Crystal record: Al6N2As3Sb (P3m1)

Al6N2As3Sb was modelled from Ga6N2As3Sb (P3m1; itself made from GaN by substitution) by replacing Ga by Al.

Structure relaxed by LDA in the program Quantum ESPRESSO. Relaxed separately: the machine-learned potential PET-MAD-S 1.6 and LAK (VASP).

Computing times, on virtual CPUs of a shared server
Method | k-points | One run
LDA (Quantum ESPRESSO) | 8×8×2 | 1.7 min on 8 CPUs
LAK (VASP) | 8×8×2 | not given
PBE0 (VASP) | 5×5×1 | not given
PET-MAD-S 1.6 | n/a | under 1 s on 1 CPU
One run is the wall time to compute the 12-atom cell from scratch, at fixed geometry with those k-points, plus any analysis of its bands, orbitals and charges, which differs between methods.

A machine-learned potential finds that this structure, once disturbed, distorts and gains at least 147 meV per atom.

Trigonal, P3m1 (No. 156), with a = 3.717 Å, c = 18.727 Å
N 1c (2/3, 1/3, 0.2909), 1c (2/3, 1/3, 0.9580)
Al 1c (2/3, 1/3, 0.1920), 1b (1/3, 2/3, 0.3135), 1c (2/3, 1/3, 0.4941), 1b (1/3, 2/3, 0.6751), 1c (2/3, 1/3, 0.8578), 1b (1/3, 2/3, 0.9771)
As 1c (2/3, 1/3, 0.6240), 1b (1/3, 2/3, 0.4432), 1b (1/3, 2/3, 0.8049)
Sb 1b (1/3, 2/3, 0.1192)

At 0 K, PET-MAD-S 1.6 finds it unstable, with imaginary vibration in a supercell of 48 atoms (down to 72i cm⁻¹).

Formation energy (eV/atom): LDA gives −0.399, PET-MAD-S 1.6 gives −0.429
Volume per atom (Å³): LDA gives 18.67, PET-MAD-S 1.6 gives 19.19, LAK gives 19.72
Bulk modulus (GPa): PET-MAD-S 1.6 gives 82

It has no band gap in LDA.